Relaxed structures: NaO2

In NaO2, every Na atom was replaced by Mo, Ag, Sn or Pb. Each began in the structure of NaO2, and the atoms and the lattice relaxed within its symmetry.

NaO2 (P42/mnm), unstable to distortion according to a learned potential, relaxed in PBEsol (Quantum ESPRESSO):
{"group": "P4_2/mnm", "cell": {"a": 4.073, "c": 4.648}, "sites": [["Na", "2a", 0, 0, 0], ["O", "4f", 0.1149, 0.8851, 0.5]]}

NaO2 (P42/mnm), unstable to distortion according to a learned potential, relaxed in PW91 (VASP):
{"group": "P4_2/mnm", "cell": {"a": 4.161, "c": 4.721}, "sites": [["Na", "2a", 0, 0, 0], ["O", "4f", 0.1147, 0.8853, 0.5]]}

AgO2 (P42/mnm), unstable to distortion according to a learned potential, relaxed in PBEsol (Quantum ESPRESSO):
{"group": "P4_2/mnm", "cell": {"a": 4.576, "c": 3.993}, "sites": [["Ag", "2a", 0, 0, 0], ["O", "4f", 0.1136, 0.8864, 0.5]]}

AgO2 (P42/mnm), unstable to distortion according to a learned potential, relaxed in PW91 (VASP):
{"group": "P4_2/mnm", "cell": {"a": 4.86, "c": 4.043}, "sites": [["Ag", "2a", 0, 0, 0], ["O", "4f", 0.1078, 0.8922, 0.5]]}

SnO2 (P42/mnm), relaxed in PW91 (VASP):
{"group": "P4_2/mnm", "cell": {"a": 4.828, "c": 3.24}, "sites": [["O", "4f", 0.1935, 0.8065, 0.5], ["Sn", "2a", 0, 0, 0]]}

PbO2 (P42/mnm), unstable to distortion according to a learned potential, relaxed in PBEsol (Quantum ESPRESSO):
{"group": "P4_2/mnm", "cell": {"a": 4.379, "c": 4.897}, "sites": [["O", "4f", 0.1204, 0.8796, 0.5], ["Pb", "2a", 0, 0, 0]]}

PbO2 (P42/mnm), unstable to distortion according to a learned potential, relaxed in PW91 (VASP):
{"group": "P4_2/mnm", "cell": {"a": 4.451, "c": 4.908}, "sites": [["O", "4f", 0.1208, 0.8792, 0.5], ["Pb", "2a", 0, 0, 0]]}

PbO2 (P42/mnm), held on the lattice of NaO2, relaxed in PBEsol (Quantum ESPRESSO):
{"group": "P4_2/mnm", "cell": {"a": 4.073, "c": 4.648}, "sites": [["O", "4f", 0.1687, 0.8313, 0.5], ["Pb", "2a", 0, 0, 0]]}

PbO2 (P42/mnm), held on the lattice of NaO2, relaxed in PW91 (VASP):
{"group": "P4_2/mnm", "cell": {"a": 4.161, "c": 4.721}, "sites": [["O", "4f", 0.1662, 0.8338, 0.5], ["Pb", "2a", 0, 0, 0]]}
